Relaxed structures: Pd2Al3

Biaxial strain was applied to Pd2Al3 in the (11-20) plane. Positive strain is tensile. The atoms and the rest of the lattice relaxed, so that the only stress is the imposed one.

Pd2Al3 (P-3m1), -3% biaxial strain in the (11-20) plane, relaxed in PBEsol (VASP):
{"group": "C2/m", "cell": {"a": 7.057, "b": 4.301, "c": 5.009, "beta": 90.0}, "sites": [["Al", "2a", 0, 0, 0], ["Al", "4i", 0.1718, 0.5, 0.3554], ["Pd", "4i", 0.1665, 0.5, 0.8452]]}

Pd2Al3 (P-3m1), -1.5% biaxial strain in the (11-20) plane, relaxed in PBEsol (VASP):
{"group": "C2/m", "cell": {"a": 7.166, "b": 4.251, "c": 5.086, "beta": 90.0}, "sites": [["Al", "2a", 0, 0, 0], ["Al", "4i", 0.1692, 0.5, 0.3551], ["Pd", "4i", 0.1665, 0.5, 0.8447]]}

Pd2Al3 (P-3m1), +1.5% biaxial strain in the (11-20) plane, relaxed in PBEsol (VASP):
{"group": "C2/m", "cell": {"a": 7.385, "b": 4.148, "c": 5.241, "beta": 90.0}, "sites": [["Al", "2a", 0, 0, 0], ["Al", "4i", 0.1641, 0.5, 0.3548], ["Pd", "4i", 0.1669, 0.5, 0.8432]]}

Pd2Al3 (P-3m1), +3% biaxial strain in the (11-20) plane, relaxed in PBEsol (VASP):
{"group": "C2/m", "cell": {"a": 7.494, "b": 4.098, "c": 5.319, "beta": 90.0}, "sites": [["Al", "2a", 0, 0, 0], ["Al", "4i", 0.1618, 0.5, 0.3549], ["Pd", "4i", 0.1671, 0.5, 0.842]]}

Pd2Al3 (P-3m1), +3% biaxial strain in the (11-20) plane, other dimensions held, relaxed in PBEsol (VASP):
{"group": "C2/m", "cell": {"a": 7.494, "b": 4.2, "c": 5.319, "beta": 90.0}, "sites": [["Al", "2a", 0, 0, 0], ["Al", "4i", 0.1642, 0.5, 0.3538], ["Pd", "4i", 0.1668, 0.5, 0.8435]]}
